Ti3V2N4 (C2/m)

The starting structure is a calculated one from the Alexandria database (agm005687918).

r2SCAN: meta-GGA DFT (our DFT code), gave the structure
HSE06: hybrid DFT (our DFT code), at the r2SCAN geometry
PBEsol: plane-wave DFT (our DFT code), relaxed for itself

Computing times, on virtual CPUs of a shared AMD EPYC server
Method | k-points | One run
r2SCAN (our DFT code) | 11×11×11 | 2 min on 1 CPU
r2SCAN (VASP) | 11×11×11 | not given
PBEsol (our DFT code) | 11×11×11 | 90 s on 1 CPU
r2SCAN+rVV10 (our DFT code) | 11×11×11 | 80 s on 1 CPU
HSE06 (our DFT code) | 10×10×10 | 1.7 min on 12 CPUs
HISS (our DFT code) | 10×10×10 | 57 s on 12 CPUs
PBEsol+DMFT (w2dynamics) | 12×12×12 | not given
One run is the wall time to compute the 9-atom cell from scratch, at fixed geometry with those k-points, plus any analysis of its bands, orbitals and charges, which differs between methods. DMFT's k-points and times are for primitive cells, which can have fewer atoms, and one run covers its bands and all the iterations of its loop.

HSE06 tends to make a metal's bands too wide and its moments too large, so a GGA is often nearer to measurement. The density of states is a broadened average over interpolated bands, and can be 20% or more from the value at the Fermi level itself.

The crystal is monoclinic (C2/m). Its primitive cell in JSON:
{"lattice_angstrom": [[0.0, -2.9481, 0.0], [-4.8804, 1.474, 0.0092], [-0.9477, 1.474, -6.2335]], "species": ["N", "N", "N", "N", "Ti", "Ti", "Ti", "V", "V"], "fractional": [[0.7919, 0.8832, 0.7006], [0.2081, 0.1168, 0.2994], [0.6002, 0.2985, 0.9019], [0.3998, 0.7015, 0.0981], [0.0, 0.0, 0.0], [0.8189, 0.4197, 0.2182], [0.1811, 0.5803, 0.7818], [0.6207, 0.8474, 0.394], [0.3793, 0.1526, 0.606]]}

Property | Method and value
Formation energy (eV/atom) | r2SCAN gives −1.628, PBEsol gives −1.629
Volume per atom (Å³) | r2SCAN gives 9.97, PBEsol gives 9.80
Bulk modulus (GPa) | PBEsol gives 255
Density of states at E_F (states/eV per atom) | r2SCAN gives 0.27, HSE06 gives 0.17, PBEsol gives 0.32
Shear modulus (GPa) | PBEsol gives 163
Debye temperature from elasticity (K) | PBEsol gives 827

It has no band gap in r2SCAN, and the states at the Fermi level are mainly V d and Ti d. It has none in HSE06 or HISS either. The tight-binding model GFN1-xTB disagrees on the volume per atom, giving 8.96 Å³. Dynamical mean-field theory (PBEsol+DMFT in w2dynamics; U = 4.6 eV and J = 0.57 eV on Ti d; U = 5.8 eV and J = 0.64 eV on V d; a static U of 6 eV on N p) describes the paramagnet at 600 K. Such results depend on U and J, and some true Mott insulators stay metals. The paramagnet is a Fermi liquid. It has a mass enhancement of 1.2 and no large unscreened d moment.

At 0 K, PBEsol finds no imaginary vibration at the zone centre.